Relaxed structures: AlNbO4

Shear strain was applied to AlNbO4 between [001] and [100]. The strain is the decrease of the right angle between them, in hundredths of a radian. Indices refer to the conventional cell of the ordered crystal (I41md). On the tetragonal axes of the simpler crystal in which Al and Nb aren't told apart, [001] is of the type <001> and [100] is of the type <110>. Only the atoms relaxed in the strained cells.

AlNbO4 (I41md), relaxed in TM (VASP):
{"group": "I4_1md", "cell": {"a": 6.467, "c": 5.934}, "sites": [["Al", "4a", 0, 0, 0.7505], ["Nb", "4a", 0, 0, 0.2384], ["O", "8b", 0, 0.195, 0.518], ["O", "8b", 0, 0.2004, 0.0002]]}

AlNbO4 (I41md), relaxed in HSE12s (our DFT code):
{"group": "I4_1md", "cell": {"a": 6.425, "c": 5.872}, "sites": [["Al", "4a", 0, 0, 0.7513], ["Nb", "4a", 0, 0, 0.2406], ["O", "8b", 0, 0.1944, 0.515], ["O", "8b", 0, 0.1985, 0.0016]]}

AlNbO4 (I41md), relaxed in AM05 (SIESTA):
{"group": "I4_1md", "cell": {"a": 6.477, "c": 5.929}, "sites": [["Al", "4a", 0, 0, 0.752], ["Nb", "4a", 0, 0, 0.2412], ["O", "8b", 0, 0.1943, 0.5144], ["O", "8b", 0, 0.1999, 0.0016]]}

AlNbO4 (I41md), +0.75% shear strain between [001] and [100], relaxed in HSE06 (our DFT code):
{"group": "Cm", "cell": {"a": 8.71, "b": 6.457, "c": 5.895, "beta": 132.16}, "sites": [["Al", "2a", 0.0001, 0.5, 0.001], ["Al", "2a", 0.4998, 0.5, 0.7508], ["Nb", "2a", 0.4983, 0, 0.4884], ["Nb", "2a", 0.4991, 0.5, 0.2393], ["O", "2a", 0.1947, 0.5, 0.9591], ["O", "2a", 0.1991, 0.5, 0.4516], ["O", "2a", 0.3016, 0, 0.0531], ["O", "2a", 0.3057, 0, 0.5714], ["O", "4b", 0.0009, 0.1988, 0.0028], ["O", "4b", 0.4999, 0.3055, 0.515]]}

AlNbO4 (I41md), +0.75% shear strain between [001] and [100], relaxed in PBEsol (our DFT code):
{"group": "Cm", "cell": {"a": 8.727, "b": 6.468, "c": 5.907, "beta": 132.17}, "sites": [["Al", "2a", 0.0006, 0.5, 0.0018], ["Al", "2a", 0.4996, 0.5, 0.7509], ["Nb", "2a", 0.4974, 0, 0.4877], ["Nb", "2a", 0.499, 0.5, 0.2394], ["O", "2a", 0.1948, 0.5, 0.9591], ["O", "2a", 0.2004, 0.5, 0.4529], ["O", "2a", 0.3002, 0, 0.0507], ["O", "2a", 0.3059, 0, 0.5722], ["O", "4b", 0.0013, 0.2001, 0.0029], ["O", "4b", 0.4997, 0.3055, 0.515]]}

AlNbO4 (I41md), +0.75% shear strain between [001] and [100], relaxed in r2SCAN (our DFT code):
{"group": "Cm", "cell": {"a": 8.734, "b": 6.467, "c": 5.918, "beta": 132.23}, "sites": [["Al", "2a", 0.0002, 0.5, 0.0012], ["Al", "2a", 0.4998, 0.5, 0.7509], ["Nb", "2a", 0.4982, 0, 0.4882], ["Nb", "2a", 0.4991, 0.5, 0.2393], ["O", "2a", 0.1947, 0.5, 0.9603], ["O", "2a", 0.1998, 0.5, 0.451], ["O", "2a", 0.3009, 0, 0.051], ["O", "2a", 0.3057, 0, 0.5728], ["O", "4b", 0.0009, 0.1994, 0.0016], ["O", "4b", 0.4999, 0.3055, 0.5162]]}

AlNbO4 (I41md), +0.75% shear strain between [001] and [100], relaxed in TM (VASP):
{"group": "Cm", "cell": {"a": 8.745, "b": 6.467, "c": 5.935, "beta": 132.31}, "sites": [["Al", "2a", 0.0025, 0.5, 0.0032], ["Al", "2a", 0.4979, 0.5, 0.7485], ["Nb", "2a", 0.4919, 0, 0.4801], ["Nb", "2a", 0.4974, 0.5, 0.2359], ["O", "2a", 0.197, 0.5, 0.9639], ["O", "2a", 0.2003, 0.5, 0.4538], ["O", "2a", 0.2995, 0, 0.046], ["O", "2a", 0.3073, 0, 0.5767], ["O", "4b", 0.0036, 0.2003, 0.0037], ["O", "4b", 0.4995, 0.3049, 0.5175]]}

AlNbO4 (I41md), +0.75% shear strain between [001] and [100], relaxed in HSE12s (our DFT code):
{"group": "Cm", "cell": {"a": 8.671, "b": 6.425, "c": 5.871, "beta": 132.19}, "sites": [["Al", "2a", 0.0001, 0, 0.7515], ["Al", "2a", 0.4998, 0, 0.0012], ["Nb", "2a", 0.499, 0, 0.4896], ["Nb", "2a", 0.4993, 0.5, 0.24], ["O", "2a", 0.1943, 0.5, 0.9587], ["O", "2a", 0.1989, 0.5, 0.4507], ["O", "2a", 0.3019, 0, 0.0534], ["O", "2a", 0.3055, 0, 0.5711], ["O", "4b", 0.0006, 0.1985, 0.0022], ["O", "4b", 0.4999, 0.3056, 0.5149]]}

AlNbO4 (I41md), +0.75% shear strain between [001] and [100], relaxed in AM05 (SIESTA):
{"group": "Cm", "cell": {"a": 8.748, "b": 6.477, "c": 5.928, "beta": 132.23}, "sites": [["Al", "2a", 0.0011, 0.5, 0.0031], ["Al", "2a", 0.4995, 0.5, 0.7515], ["Nb", "2a", 0.4966, 0, 0.4877], ["Nb", "2a", 0.4988, 0.5, 0.2401], ["O", "2a", 0.1948, 0.5, 0.9579], ["O", "2a", 0.2001, 0.5, 0.453], ["O", "2a", 0.3003, 0, 0.0505], ["O", "2a", 0.3063, 0, 0.572], ["O", "4b", 0.0018, 0.1999, 0.0033], ["O", "4b", 0.4995, 0.3057, 0.5139]]}

AlNbO4 (I41md), +1.5% shear strain between [001] and [100], relaxed in HSE06 (our DFT code):
{"group": "Cm", "cell": {"a": 8.678, "b": 6.457, "c": 5.895, "beta": 131.93}, "sites": [["Al", "2a", 0.0001, 0.5, 0.0009], ["Al", "2a", 0.4998, 0.5, 0.7508], ["Nb", "2a", 0.4968, 0, 0.4869], ["Nb", "2a", 0.4983, 0.5, 0.2386], ["O", "2a", 0.1947, 0.5, 0.9585], ["O", "2a", 0.1996, 0.5, 0.4525], ["O", "2a", 0.3019, 0, 0.053], ["O", "2a", 0.3058, 0, 0.5722], ["O", "4b", 0.0017, 0.1987, 0.0037], ["O", "4b", 0.4998, 0.3055, 0.5148]]}

AlNbO4 (I41md), +1.5% shear strain between [001] and [100], relaxed in PBEsol (our DFT code):
{"group": "Cm", "cell": {"a": 8.694, "b": 6.468, "c": 5.907, "beta": 131.94}, "sites": [["Al", "2a", 0.0011, 0.5, 0.0023], ["Al", "2a", 0.4993, 0.5, 0.7506], ["Nb", "2a", 0.4947, 0, 0.4849], ["Nb", "2a", 0.4979, 0.5, 0.2384], ["O", "2a", 0.1952, 0.5, 0.9585], ["O", "2a", 0.2008, 0.5, 0.4542], ["O", "2a", 0.3004, 0, 0.05], ["O", "2a", 0.3064, 0, 0.5737], ["O", "4b", 0.0027, 0.2001, 0.0042], ["O", "4b", 0.4994, 0.3055, 0.5146]]}

AlNbO4 (I41md), +1.5% shear strain between [001] and [100], relaxed in r2SCAN (our DFT code):
{"group": "Cm", "cell": {"a": 8.701, "b": 6.467, "c": 5.918, "beta": 131.99}, "sites": [["Al", "2a", 0.0003, 0.5, 0.0012], ["Al", "2a", 0.4996, 0.5, 0.7508], ["Nb", "2a", 0.4964, 0, 0.4863], ["Nb", "2a", 0.4983, 0.5, 0.2385], ["O", "2a", 0.1949, 0.5, 0.9598], ["O", "2a", 0.2002, 0.5, 0.452], ["O", "2a", 0.3012, 0, 0.0508], ["O", "2a", 0.306, 0, 0.5737], ["O", "4b", 0.0018, 0.1994, 0.0025], ["O", "4b", 0.4998, 0.3055, 0.5161]]}

AlNbO4 (I41md), +1.5% shear strain between [001] and [100], relaxed in TM (VASP):
{"group": "Cm", "cell": {"a": 8.712, "b": 6.467, "c": 5.935, "beta": 132.08}, "sites": [["Al", "2a", 0.0031, 0.5, 0.0039], ["Al", "2a", 0.4975, 0.5, 0.7481], ["Nb", "2a", 0.4888, 0, 0.477], ["Nb", "2a", 0.4963, 0.5, 0.235], ["O", "2a", 0.1973, 0.5, 0.9632], ["O", "2a", 0.2005, 0.5, 0.4551], ["O", "2a", 0.2996, 0, 0.045], ["O", "2a", 0.3082, 0, 0.5785], ["O", "4b", 0.0052, 0.2003, 0.0053], ["O", "4b", 0.4992, 0.305, 0.517]]}

AlNbO4 (I41md), +1.5% shear strain between [001] and [100], relaxed in HSE12s (our DFT code):
{"group": "Cm", "cell": {"a": 8.638, "b": 6.425, "c": 5.872, "beta": 131.96}, "sites": [["Al", "2a", 0.0003, 0, 0.7517], ["Al", "2a", 0.4995, 0, 0.0007], ["Nb", "2a", 0.4984, 0, 0.4889], ["Nb", "2a", 0.4988, 0.5, 0.2395], ["O", "2a", 0.1941, 0.5, 0.9579], ["O", "2a", 0.1994, 0.5, 0.4512], ["O", "2a", 0.3023, 0, 0.0538], ["O", "2a", 0.3053, 0, 0.5715], ["O", "4b", 0.001, 0.1985, 0.0027], ["O", "4b", 0.4999, 0.3056, 0.5149]]}

AlNbO4 (I41md), +1.5% shear strain between [001] and [100], relaxed in AM05 (SIESTA):
{"group": "Cm", "cell": {"a": 8.715, "b": 6.477, "c": 5.929, "beta": 132.0}, "sites": [["Al", "2a", 0.0017, 0.5, 0.0037], ["Al", "2a", 0.4992, 0.5, 0.7513], ["Nb", "2a", 0.4941, 0, 0.4852], ["Nb", "2a", 0.4978, 0.5, 0.2392], ["O", "2a", 0.1951, 0.5, 0.9572], ["O", "2a", 0.2004, 0.5, 0.4541], ["O", "2a", 0.3005, 0, 0.0499], ["O", "2a", 0.3067, 0, 0.5735], ["O", "4b", 0.003, 0.1999, 0.0046], ["O", "4b", 0.4992, 0.3057, 0.5136]]}

AlNbO4 (I41md), +2.25% shear strain between [001] and [100], relaxed in HSE06 (our DFT code):
{"group": "Cm", "cell": {"a": 8.645, "b": 6.457, "c": 5.895, "beta": 131.69}, "sites": [["Al", "2a", 0.0001, 0.5, 0.0008], ["Al", "2a", 0.4995, 0.5, 0.7505], ["Nb", "2a", 0.4952, 0, 0.485], ["Nb", "2a", 0.4973, 0.5, 0.2377], ["O", "2a", 0.195, 0.5, 0.9583], ["O", "2a", 0.2001, 0.5, 0.4534], ["O", "2a", 0.3022, 0, 0.053], ["O", "2a", 0.3061, 0, 0.5731], ["O", "4b", 0.0025, 0.1988, 0.0045], ["O", "4b", 0.4998, 0.3055, 0.5148]]}

AlNbO4 (I41md), +2.25% shear strain between [001] and [100], relaxed in PBEsol (our DFT code):
{"group": "Cm", "cell": {"a": 8.661, "b": 6.468, "c": 5.907, "beta": 131.7}, "sites": [["Al", "2a", 0.0015, 0.5, 0.0025], ["Al", "2a", 0.4991, 0.5, 0.7505], ["Nb", "2a", 0.4925, 0, 0.4825], ["Nb", "2a", 0.497, 0.5, 0.2377], ["O", "2a", 0.1953, 0.5, 0.9578], ["O", "2a", 0.2012, 0.5, 0.4555], ["O", "2a", 0.3006, 0, 0.0495], ["O", "2a", 0.3068, 0, 0.575], ["O", "4b", 0.0039, 0.2001, 0.0055], ["O", "4b", 0.4991, 0.3055, 0.5143]]}

AlNbO4 (I41md), +2.25% shear strain between [001] and [100], relaxed in r2SCAN (our DFT code):
{"group": "Cm", "cell": {"a": 8.668, "b": 6.467, "c": 5.919, "beta": 131.76}, "sites": [["Al", "2a", 0.0006, 0.5, 0.0013], ["Al", "2a", 0.4993, 0.5, 0.7504], ["Nb", "2a", 0.494, 0, 0.4837], ["Nb", "2a", 0.4972, 0.5, 0.2375], ["O", "2a", 0.1952, 0.5, 0.9595], ["O", "2a", 0.2007, 0.5, 0.4532], ["O", "2a", 0.3014, 0, 0.0504], ["O", "2a", 0.3064, 0, 0.575], ["O", "4b", 0.003, 0.1994, 0.0038], ["O", "4b", 0.4996, 0.3055, 0.5159]]}

AlNbO4 (I41md), +2.25% shear strain between [001] and [100], relaxed in TM (VASP):
{"group": "Cm", "cell": {"a": 8.679, "b": 6.467, "c": 5.935, "beta": 131.85}, "sites": [["Al", "2a", 0.0033, 0.5, 0.0039], ["Al", "2a", 0.4973, 0.5, 0.748], ["Nb", "2a", 0.4867, 0, 0.4746], ["Nb", "2a", 0.4955, 0.5, 0.2344], ["O", "2a", 0.1975, 0.5, 0.9626], ["O", "2a", 0.2008, 0.5, 0.4561], ["O", "2a", 0.2998, 0, 0.0444], ["O", "2a", 0.3086, 0, 0.5799], ["O", "4b", 0.0062, 0.2002, 0.0064], ["O", "4b", 0.499, 0.305, 0.5168]]}

AlNbO4 (I41md), +2.25% shear strain between [001] and [100], relaxed in HSE12s (our DFT code):
{"group": "Cm", "cell": {"a": 8.606, "b": 6.425, "c": 5.872, "beta": 131.72}, "sites": [["Al", "2a", 0.0004, 0, 0.7518], ["Al", "2a", 0.4993, 0, 0.0003], ["Nb", "2a", 0.4974, 0, 0.4878], ["Nb", "2a", 0.498, 0.5, 0.2388], ["O", "2a", 0.1941, 0.5, 0.9574], ["O", "2a", 0.1999, 0.5, 0.4518], ["O", "2a", 0.3026, 0, 0.0541], ["O", "2a", 0.3053, 0, 0.572], ["O", "4b", 0.0016, 0.1985, 0.0033], ["O", "4b", 0.4999, 0.3056, 0.5149]]}

AlNbO4 (I41md), +2.25% shear strain between [001] and [100], relaxed in AM05 (SIESTA):
{"group": "Cm", "cell": {"a": 8.682, "b": 6.477, "c": 5.929, "beta": 131.77}, "sites": [["Al", "2a", 0.0021, 0.5, 0.0039], ["Al", "2a", 0.4991, 0.5, 0.7513], ["Nb", "2a", 0.4923, 0, 0.4832], ["Nb", "2a", 0.4971, 0.5, 0.2386], ["O", "2a", 0.1951, 0.5, 0.9563], ["O", "2a", 0.2008, 0.5, 0.455], ["O", "2a", 0.3007, 0, 0.0496], ["O", "2a", 0.3069, 0, 0.5748], ["O", "4b", 0.004, 0.1999, 0.0056], ["O", "4b", 0.4989, 0.3057, 0.5132]]}
